Relaxed structures: Ta5Si3

The amount of Nb in Ta5Si3 was varied, by putting it in place of one Ta atom (4-fold site) in cells of 32 and 16 atoms. In each cell the atoms and the lattice relaxed.

Ta5Si3 (I4/mcm), relaxed in LDA (GPAW):
{"group": "I4/mcm", "cell": {"a": 6.464, "c": 11.734}, "sites": [["Si", "4a", 0, 0, 0.25], ["Si", "8h", 0.1304, 0.3696, 0], ["Ta", "4c", 0, 0, 0], ["Ta", "16l", 0.1646, 0.3354, 0.3496]]}

Nb substituting for Ta (4-fold site) in Ta5Si3 (I4/mcm), 5% Nb, relaxed in LDA (GPAW):
{"group": "C2/m", "cell": {"a": 9.142, "b": 11.734, "c": 9.144, "beta": 90.0}, "sites": [["Nb", "2b", 0, 0.5, 0], ["Si", "4g", 0, 0.2503, 0], ["Si", "4h", 0, 0.2499, 0.5], ["Si", "4i", 0.1194, 0.5, 0.2497], ["Si", "4i", 0.1197, 0, 0.75], ["Si", "4i", 0.2497, 0.5, 0.8805], ["Si", "4i", 0.25, 0.5, 0.6198], ["Ta", "2a", 0, 0, 0], ["Ta", "2c", 0, 0, 0.5], ["Ta", "2d", 0, 0.5, 0.5], ["Ta", "8j", 0.0853, 0.1504, 0.25], ["Ta", "8j", 0.0855, 0.3493, 0.7496], ["Ta", "8j", 0.2496, 0.1505, 0.9145], ["Ta", "8j", 0.25, 0.1503, 0.5853]]}

Nb substituting for Ta (4-fold site) in Ta5Si3 (I4/mcm), 10% Nb, relaxed in LDA (GPAW):
{"group": "I4/m", "cell": {"a": 6.464, "c": 11.746}, "sites": [["Nb", "2b", 0, 0, 0.5], ["Si", "4e", 0, 0, 0.2504], ["Si", "8h", 0.1302, 0.6307, 0.5], ["Ta", "2a", 0, 0, 0], ["Ta", "16i", 0.1641, 0.665, 0.1506]]}
